Relaxed structures: CaSb2O6

In CaSb2O6, every Sb atom was replaced by As or Ta. Each began in the structure of CaSb2O6, and the atoms and the lattice relaxed within its symmetry.

CaSb2O6 (P-31m), relaxed in PBEsol (VASP):
{"group": "P-31m", "cell": {"a": 5.27, "c": 5.025}, "sites": [["Ca", "1a", 0, 0, 0], ["O", "6k", 0, 0.3674, 0.2805], ["Sb", "2d", "1/3", "2/3", 0.5]]}

CaAs2O6 (P-31m), relaxed in PBEsol (VASP):
{"group": "P-31m", "cell": {"a": 4.87, "c": 5.086}, "sites": [["As", "2d", "1/3", "2/3", 0.5], ["Ca", "1a", 0, 0, 0], ["O", "6k", 0, 0.3764, 0.295]]}

CaAs2O6 (P-31m), held on the lattice of CaSb2O6, relaxed in PBEsol (VASP):
{"group": "P-31m", "cell": {"a": 5.27, "c": 5.025}, "sites": [["As", "2d", "1/3", "2/3", 0.5], ["Ca", "1a", 0, 0, 0], ["O", "6k", 0, 0.3849, 0.2949]]}
